Relaxed structures: In2PAs

The outermost plane of In on both faces of a (11-20) film of In2PAs was replaced by Al, Ga or Sb. The film has 20 atoms in its cell. They relaxed, at the in-plane lattice that an earlier step gave it.

A (11-20) film of In2PAs, about 10 Å thick ({110} on the underlying cubic axes), relaxed in PBEsol (VASP):
20
Lattice="6.8511 -0.011 0 -2.2214 6.398 0 0 0 20.8136" pbc="T T F"
As -1.111 3.199 6.545
P 3.426 -0.006 6.56
In 1.222 1.592 6.637
In 3.407 4.795 6.637
In 4.506 1.564 8.365
In 0.124 4.823 8.365
As 0 0 8.507
P 2.315 3.193 8.489
P 3.426 -0.006 10.407
In 1.237 1.623 10.407
As -1.111 3.199 10.407
In 3.393 4.764 10.407
As 0 0 12.306
P 2.315 3.193 12.325
In 4.506 1.564 12.448
In 0.124 4.823 12.448
In 1.222 1.592 14.176
In 3.407 4.795 14.176
P 3.426 -0.006 14.254
As -1.111 3.199 14.269

A (11-20) film of In2PAs, about 10 Å thick ({110} on the underlying cubic axes), with Al for the outermost In, relaxed in PBEsol (VASP):
20
Lattice="6.8511 -0.011 0 -2.2214 6.398 0 0 0 20.7183" pbc="T T F"
P 3.426 -0.006 6.545
As -1.111 3.199 6.49
Al 1.3 1.552 6.852
Al 3.33 4.835 6.852
As 0 0 8.315
In 4.53 1.583 8.303
P 2.315 3.193 8.305
In 0.1 4.804 8.303
P 3.426 -0.006 10.359
In 1.215 1.606 10.359
As -1.111 3.199 10.359
In 3.414 4.781 10.359
As 0 0 12.403
In 4.53 1.583 12.416
P 2.315 3.193 12.413
In 0.1 4.804 12.416
Al 1.3 1.552 13.866
Al 3.33 4.835 13.866
P 3.426 -0.006 14.174
As -1.111 3.199 14.228

A (11-20) film of In2PAs, about 10 Å thick ({110} on the underlying cubic axes), with Ga for the outermost In, relaxed in PBEsol (VASP):
20
Lattice="6.8511 -0.011 0 -2.2214 6.398 0 0 0 20.7183" pbc="T T F"
P 3.426 -0.006 6.551
As -1.111 3.199 6.574
Ga 1.258 1.58 6.827
Ga 3.372 4.807 6.827
In 4.499 1.553 8.331
In 0.131 4.834 8.331
As 0 0 8.392
P 2.315 3.193 8.38
P 3.426 -0.006 10.359
In 1.228 1.618 10.359
As -1.111 3.199 10.359
In 3.401 4.769 10.359
As 0 0 12.326
P 2.315 3.193 12.338
In 4.499 1.553 12.388
In 0.131 4.834 12.388
Ga 1.258 1.58 13.892
Ga 3.372 4.807 13.892
As -1.111 3.199 14.144
P 3.426 -0.006 14.168

A (11-20) film of In2PAs, about 10 Å thick ({110} on the underlying cubic axes), with Sb for the outermost In, relaxed in PBEsol (VASP):
20
Lattice="6.8511 -0.011 0 -2.2214 6.398 0 0 0 20.7183" pbc="T T F"
Sb 1.289 1.692 6.441
As -1.111 3.199 6.413
Sb 3.341 4.695 6.441
P 3.426 -0.006 6.506
As 0 0 8.164
In 4.541 1.573 8.299
P 2.315 3.193 8.295
In 0.088 4.814 8.299
P 3.426 -0.006 10.359
In 1.213 1.566 10.359
As -1.111 3.199 10.359
In 3.417 4.821 10.359
In 4.541 1.573 12.419
P 2.315 3.193 12.424
In 0.088 4.814 12.419
As 0 0 12.554
P 3.426 -0.006 14.213
Sb 1.289 1.692 14.278
As -1.111 3.199 14.306
Sb 3.341 4.695 14.278
